Relaxed structures: HgSe

Biaxial strain was applied to HgSe in the (0001) plane. Positive strain is tensile. The atoms and the rest of the lattice relaxed, so that the only stress is the imposed one.

HgSe (P3221), +0.75% biaxial strain in the (0001) plane, relaxed in PBE+D3(BJ):
{"group": "P3_221", "cell": {"a": 4.312, "c": 9.71}, "sites": [["Hg", "3a", 0, 0.6807, "1/3"], ["Se", "3b", 0, 0.5239, "5/6"]]}

HgSe (P3221), +1.5% biaxial strain in the (0001) plane, relaxed in PBE+D3(BJ):
{"group": "P3_221", "cell": {"a": 4.345, "c": 9.653}, "sites": [["Hg", "3a", 0, 0.6829, "1/3"], ["Se", "3b", 0, 0.5212, "5/6"]]}

HgSe (P3221), +2.25% biaxial strain in the (0001) plane, relaxed in PBE+D3(BJ) (doubtful):
{"group": "P3_221", "cell": {"a": 4.377, "c": 9.598}, "sites": [["Hg", "3a", 0, 0.6856, "1/3"], ["Se", "3b", 0, 0.5184, "5/6"]]}

HgSe (P3221), +2.25% biaxial strain in the (0001) plane, other dimensions held, relaxed in PBE+D3(BJ):
{"group": "P3_221", "cell": {"a": 4.377, "c": 9.769}, "sites": [["Hg", "3a", 0, 0.6935, "1/3"], ["Se", "3b", 0, 0.5125, "5/6"]]}
